Relaxed structures: NbMoSe4

In NbMoSe4, one Mo atom in 4 was replaced by V or W. All runs used one cell of 24 atoms, in which the atoms and the lattice relaxed.

NbMoSe4 (P-6m2), relaxed in r2SCAN+D3(BJ) (VASP):
{"group": "P-6m2", "cell": {"a": 3.38, "c": 12.898}, "sites": [["Mo", "1a", 0, 0, 0], ["Nb", "1f", "2/3", "1/3", 0.5], ["Se", "2g", 0, 0, 0.3691], ["Se", "2i", "2/3", "1/3", 0.1264]]}

V substituting for Mo in NbMoSe4 (P-6m2), 1 in 4, relaxed in r2SCAN+D3(BJ) (VASP) (doubtful: the cells may differ in a second way, such as a distortion that only some of them made, so their differences needn't come from the stated change):
{"group": "P-6m2", "cell": {"a": 6.778, "c": 12.839}, "sites": [["Mo", "3j", 0.5002, 0.0005, 0], ["Nb", "1f", "2/3", "1/3", 0.5], ["Nb", "3k", 0.1725, 0.345, 0.5], ["Se", "2g", 0, 0, 0.373], ["Se", "2i", "2/3", "1/3", 0.1265], ["Se", "6n", 0.1638, 0.3276, 0.1241], ["Se", "6n", 0.501, 0.0019, 0.3675], ["V", "1a", 0, 0, 0]]}

V substituting for Mo in NbMoSe4 (P-6m2), 1 in 4, relaxed in PBE+D3(BJ) (VASP):
{"group": "P-6m2", "cell": {"a": 6.707, "c": 12.502}, "sites": [["Mo", "3j", 0.5005, 0.0011, 0], ["Nb", "1f", "2/3", "1/3", 0.5], ["Nb", "3k", 0.1668, 0.3337, 0.5], ["Se", "2g", 0, 0, 0.3637], ["Se", "2i", "2/3", "1/3", 0.1317], ["Se", "6n", 0.0002, 0.5001, 0.3632], ["Se", "6n", 0.1638, 0.3275, 0.1289], ["V", "1a", 0, 0, 0]]}

W substituting for Mo in NbMoSe4 (P-6m2), 1 in 4, relaxed in r2SCAN+D3(BJ) (VASP):
{"group": "P-6m2", "cell": {"a": 6.76, "c": 12.893}, "sites": [["Mo", "3j", 0.5006, 0.0011, 0], ["Nb", "1f", "2/3", "1/3", 0.5], ["Nb", "3k", 0.1667, 0.3333, 0.5], ["Se", "2g", 0, 0, 0.3691], ["Se", "2i", "2/3", "1/3", 0.1267], ["Se", "6n", 0.1664, 0.3328, 0.1265], ["Se", "6n", 0.5, 0, 0.3691], ["W", "1a", 0, 0, 0]]}
